Relaxed structures: BaSr8As6

In BaSr8As6, every Sr atom was replaced by Mg or Ca. Each began in the structure of BaSr8As6, and the atoms and the lattice relaxed within its symmetry.

BaCa8As6 (R-3), relaxed in r2SCAN (GPAW):
{"group": "R-3", "cell": {"a": 8.343, "c": 22.545}, "sites": [["As", "18f", 0.0021, 0.343, 0.92], ["Ba", "3a", 0, 0, 0], ["Ca", "6c", 0, 0, 0.3323], ["Ca", "18f", 0.0019, 0.338, 0.7834]]}

BaCa8As6 (R-3), held on the lattice of BaSr8As6, relaxed in PBEsol (our DFT code):
{"group": "R-3", "cell": {"a": 9.081, "c": 20.224}, "sites": [["As", "18f", 0.0012, 0.66, 0.9243], ["Ba", "3a", 0, 0, 0], ["Ca", "6c", 0, 0, 0.3326], ["Ca", "18f", 0.0007, 0.6635, 0.1079]]}
